Relaxed structures: NbW3Se8

In NbW3Se8, a fraction x of the Se atoms was replaced by S. Every composition used one cell of 12 atoms with 8 of these sites, and the atoms and the lattice relaxed.

NbW3Se7S (Pm), relaxed in rev-vdW-DF2 (VASP):
{"group": "Pm", "cell": {"a": 5.961, "b": 3.304, "c": 12.683, "beta": 94.42}, "sites": [["Nb", "1b", 0.0417, 0.5, 0.5146], ["S", "1b", 0.1658, 0.5, 0.9077], ["Se", "1a", 0.1846, 0, 0.6608], ["Se", "1a", 0.3586, 0, 0.1159], ["Se", "1a", 0.6525, 0, 0.8539], ["Se", "1a", 0.7901, 0, 0.3935], ["Se", "1b", 0.3059, 0.5, 0.3609], ["Se", "1b", 0.6763, 0.5, 0.6221], ["Se", "1b", 0.8668, 0.5, 0.151], ["W", "1a", 0.4332, 0, 0.5052], ["W", "1a", 0.9571, 0, 0.0087], ["W", "1b", 0.5674, 0.5, 0.9964]]}

NbW3Se3S5 (Pm), relaxed in r2SCAN+D3(BJ) (VASP):
{"group": "Pm", "cell": {"a": 5.866, "b": 3.265, "c": 12.254, "beta": 95.98}, "sites": [["Nb", "1b", 0.0643, 0.5, 0.5095], ["S", "1a", 0.2183, 0, 0.6444], ["S", "1a", 0.3342, 0, 0.1111], ["S", "1a", 0.6166, 0, 0.872], ["S", "1a", 0.8179, 0, 0.4], ["S", "1b", 0.8489, 0.5, 0.1514], ["Se", "1b", 0.1265, 0.5, 0.892], ["Se", "1b", 0.3303, 0.5, 0.3542], ["Se", "1b", 0.7118, 0.5, 0.631], ["W", "1a", 0.4718, 0, 0.5028], ["W", "1a", 0.9227, 0, 0.0174], ["W", "1b", 0.5368, 0.5, 0.0048]]}

NbW3Se3S5 (Pm), relaxed in rev-vdW-DF2 (VASP):
{"group": "Pm", "cell": {"a": 5.877, "b": 3.253, "c": 12.256, "beta": 96.06}, "sites": [["Nb", "1b", 0.0647, 0.5, 0.5093], ["S", "1a", 0.2194, 0, 0.646], ["S", "1a", 0.333, 0, 0.1122], ["S", "1a", 0.6181, 0, 0.8706], ["S", "1a", 0.8164, 0, 0.3988], ["S", "1b", 0.8473, 0.5, 0.1535], ["Se", "1b", 0.1275, 0.5, 0.8903], ["Se", "1b", 0.328, 0.5, 0.3517], ["Se", "1b", 0.7138, 0.5, 0.6326], ["W", "1a", 0.4717, 0, 0.5026], ["W", "1a", 0.9238, 0, 0.0182], ["W", "1b", 0.5364, 0.5, 0.0047]]}

NbW3Se2S6 (Pm), relaxed in rev-vdW-DF2 (VASP):
{"group": "Pm", "cell": {"a": 5.869, "b": 3.236, "c": 12.204, "beta": 97.86}, "sites": [["Nb", "1b", 0.043, 0.5, 0.5165], ["S", "1a", 0.2029, 0, 0.6543], ["S", "1a", 0.3649, 0, 0.1126], ["S", "1a", 0.6344, 0, 0.8669], ["S", "1b", 0.2981, 0.5, 0.3717], ["S", "1b", 0.6918, 0.5, 0.6201], ["S", "1b", 0.8834, 0.5, 0.1519], ["Se", "1a", 0.779, 0, 0.382], ["Se", "1b", 0.1448, 0.5, 0.8869], ["W", "1a", 0.4466, 0, 0.509], ["W", "1a", 0.9505, 0, 0.016], ["W", "1b", 0.5607, 0.5, 0.0027]]}
